Relaxed structures: Ta4VC5

In Ta4VC5, one Ta atom in 16 (site 2 of 2) was replaced by Zr, Nb or Mo. All runs used one cell of 40 atoms, in which the atoms and the lattice relaxed.

Zr substituting for Ta (site 2 of 2) in Ta4VC5 (R-3m), 1 in 16, relaxed in PBEsol:
{"group": "R3m", "cell": {"a": 6.233, "c": 37.816}, "sites": [["C", "3a", 0, 0, 0.0979], ["C", "3a", 0, 0, 0.3032], ["C", "3a", 0, 0, 0.4999], ["C", "3a", 0, 0, 0.6971], ["C", "3a", 0, 0, 0.9019], ["C", "9b", 0.0006, 0.5003, 0.0978], ["C", "9b", 0.0056, 0.5028, 0.4992], ["C", "9b", 0.1667, 0.3333, 0.0304], ["C", "9b", 0.1672, 0.3344, 0.6366], ["C", "9b", 0.1698, 0.3397, 0.236], ["Ta", "3a", 0, 0, 0.3969], ["Ta", "3a", 0, 0, 0.6039], ["Ta", "3a", 0, 0, 0.7987], ["Ta", "9b", 0, 0.5, 0.2004], ["Ta", "9b", 0.0001, 0.5, 0.3968], ["Ta", "9b", 0.0003, 0.5001, 0.6033], ["Ta", "9b", 0.167, 0.3339, 0.1326], ["V", "3a", 0, 0, 0.9999], ["V", "9b", 0.1667, 0.3334, 0.3334], ["Zr", "3a", 0, 0, 0.2007]]}

Nb substituting for Ta (site 2 of 2) in Ta4VC5 (R-3m), 1 in 16, relaxed in PBEsol (doubtful: the cells may differ in a second way, such as a distortion that only some of them made, so their differences needn't come from the stated change):
{"group": "R3m", "cell": {"a": 6.219, "c": 37.759}, "sites": [["C", "3a", 0, 0, 0.0981], ["C", "3a", 0, 0, 0.3033], ["C", "3a", 0, 0, 0.5], ["C", "3a", 0, 0, 0.6975], ["C", "3a", 0, 0, 0.9018], ["C", "9b", 0.0004, 0.5002, 0.3029], ["C", "9b", 0.0008, 0.5004, 0.9019], ["C", "9b", 0.001, 0.5005, 0.6969], ["C", "9b", 0.0029, 0.5014, 0.098], ["C", "9b", 0.1677, 0.3355, 0.8335], ["Nb", "3a", 0, 0, 0.7997], ["Ta", "3a", 0, 0, 0.2008], ["Ta", "3a", 0, 0, 0.396], ["Ta", "3a", 0, 0, 0.6024], ["Ta", "9b", 0.0012, 0.5006, 0.6033], ["Ta", "9b", 0.0018, 0.5009, 0.3973], ["Ta", "9b", 0.167, 0.334, 0.1328], ["Ta", "9b", 0.1671, 0.3341, 0.5337], ["V", "3a", 0, 0, 0.0007], ["V", "9b", 0.1738, 0.3475, 0.3331]]}

Mo substituting for Ta (site 2 of 2) in Ta4VC5 (R-3m), 1 in 16, relaxed in PBEsol (doubtful: the cells may differ in a second way, such as a distortion that only some of them made, so their differences needn't come from the stated change):
{"group": "R3m", "cell": {"a": 6.212, "c": 37.712}, "sites": [["C", "3a", 0, 0, 0.0984], ["C", "3a", 0, 0, 0.3022], ["C", "3a", 0, 0, 0.5001], ["C", "3a", 0, 0, 0.6966], ["C", "3a", 0, 0, 0.9017], ["C", "9b", 0.0029, 0.5015, 0.5001], ["C", "9b", 0.1669, 0.3338, 0.0305], ["C", "9b", 0.1673, 0.3346, 0.4316], ["C", "9b", 0.1675, 0.3349, 0.6363], ["C", "9b", 0.1678, 0.3356, 0.2351], ["Mo", "3a", 0, 0, 0.1995], ["Ta", "3a", 0, 0, 0.398], ["Ta", "3a", 0, 0, 0.6048], ["Ta", "3a", 0, 0, 0.799], ["Ta", "9b", 0.0014, 0.5007, 0.2007], ["Ta", "9b", 0.0023, 0.5012, 0.8002], ["Ta", "9b", 0.1677, 0.3353, 0.7299], ["Ta", "9b", 0.1683, 0.3367, 0.9355], ["V", "3a", 0, 0, 0.9988], ["V", "9b", 0.0185, 0.5092, 0.0004]]}
